Trigonal Sc5InGaN7 from first principles

Sc5InGaN7 was built from Sc5InAlN7 (R3m; itself made from ScN by substitution) by replacing Al by Ga.

r2SCAN: meta-GGA DFT, gave the structure
HSE06: hybrid DFT, at the r2SCAN geometry

Computing times, on virtual CPUs of a shared AMD EPYC server
Method | k-points | One run
r2SCAN | 10×10×10 | 3.2 min on 2 CPUs
r2SCAN+D3(BJ) | 10×10×10 | 3.1 min on 1 CPU
HSE06 | 5×5×5 | 1.7 min on 2 CPUs
One run is the wall time to compute the 14-atom cell from scratch, at fixed geometry with those k-points, plus any analysis of its bands, orbitals and charges, which differs between methods. Semilocal runs correct the energies, forces and stresses of HSE06 for a coarse k-mesh, and a single run's time leaves them out.

For the thermal conductivity, force constants were fitted to randomly displaced supercells, with k-meshes of their own, for the phonons' Boltzmann equation with three-phonon, four-phonon and isotope scattering. The crystal is perfect, ordered and at its 0 K volume, and conduction and scattering by electrons are left out. With r2SCAN or PBEsol, half of about 90 measured crystals came within a fifth and nine in ten within a factor of 2, not counting the softest and most anharmonic, for which no value is given. Heat that tunnels between modes is added, by Wigner's formula. A random alloy can conduct several times less than an ordered one, and tens of times less if its masses differ widely. A learned potential lacks long-range dipole forces, and is typically 10 to 25% from DFT. The HSE06 k-mesh is coarse, which can put its gap about 0.05 eV off.

The crystal is trigonal (R3m). Its primitive cell in extended XYZ format, in Å:
14
Lattice="-3.1845 0 0 1.5922 -2.7578 0 1.5922 0.9193 17.9616" pbc="T T T"
N 1.592 -0.919 16.578
N 0 -1.839 14.226
N 0 0 11.658
N 1.592 -0.919 9.098
N 0 -1.839 6.341
N 0 0 3.781
N -1.592 -0.919 1.184
Ga 0 0 15.402
Sc 0 -1.839 17.843
Sc 1.592 -0.919 12.961
Sc 0 -1.839 10.355
Sc -1.592 -0.919 5.084
Sc 0 -1.839 2.482
In 0 0 7.719

Band gap (eV): r2SCAN gives 1.09, HSE06 gives 1.76
Formation energy (eV/atom): r2SCAN gives −1.555
Volume per atom (Å³): r2SCAN gives 11.27
Mean lattice thermal conductivity at 300 K (W/(m K)): r2SCAN gives 8.3

In r2SCAN the gap is indirect; the valence edge is mainly N p; the conduction edge is mainly Sc d. PBEsol in a DFT program disagrees on the band gap, giving 0.64 eV.

At 0 K, r2SCAN finds no imaginary vibration at the zone centre.